ReNiZn4Cd2 (P4/mmm)

This crystal was modelled from MnNiZn6 (P4/mmm) by replacing 33.3% of the Zn by Cd in an ordered pattern, then replacing Mn by Re.

PBEsol: plane-wave DFT (VASP), gave the structure
MACE-MPA-0: machine-learned potential, relaxed for itself

Computing times, on virtual CPUs of a shared Intel Xeon server
Method | k-points | One run
PBEsol (VASP) | 7×7×9 | 2.5 min on 1 CPU
r2SCAN (VASP) | 7×7×9 | 4.3 min on 4 CPUs
MACE-MPA-0 | n/a | under 1 s on 1 CPU
One run is the wall time to compute the 8-atom cell from scratch, at fixed geometry with those k-points, plus any analysis of its bands, orbitals and charges, which differs between methods.

The properties listed below are for a state with no moment on Ni. Optical values are for the mean permittivity over polarisations, from direct transitions, broadened by 0.1 eV or more, and lack excitons, local fields and phonons. They have a k-mesh of their own (12×12×14), which can leave them a few per cent off. Free electrons have Gaussian fillings of 0.2 eV here, and an assumed damping of 0.1 eV. In tests on known metals, the reflectance of orange or red light was typically 5 points off, but up to 30 in coloured ones such as copper and gold. In tests on known crystals, the index and extinction at 193 nm were typically 0.1 off, and at times 0.6. The density of states is a broadened average over interpolated bands, and can be 20% or more from the value at the Fermi level itself.

The crystal is tetragonal (P4/mmm). Its primitive cell in POSCAR format:
ReNiZn4Cd2
1.0
5.6506 0 0
0 5.6506 0
0 0 3.6603
Re Ni Cd Zn
1 1 2 4
Direct
0 0 0
0.5 0.5 0
0 0.5 0
0.5 0 0
0.2524 0.2524 0.5
0.7476 0.7476 0.5
0.7476 0.2524 0.5
0.2524 0.7476 0.5

Property | PBEsol | MACE-MPA-0
Formation energy (eV/atom) | 0.174 | 0.174
Volume per atom (Å³) | 14.61 | 15.22
Reflectance at 589 nm (%) | 44.5 | n/a
Refractive index at 589 nm | 3.31 | n/a
Extinction coefficient at 193 nm | 2.37 | n/a
Bulk modulus (GPa) | n/a | 116
Density of states at E_F (states/eV per atom) | 0.41 | n/a

It has no band gap in PBEsol, and the states at the Fermi level are mainly Re d and Ni d.

At 0 K, MACE-MPA-0 finds no imaginary vibration in a supercell of 64 atoms. In PBEsol it is unstable against its elements.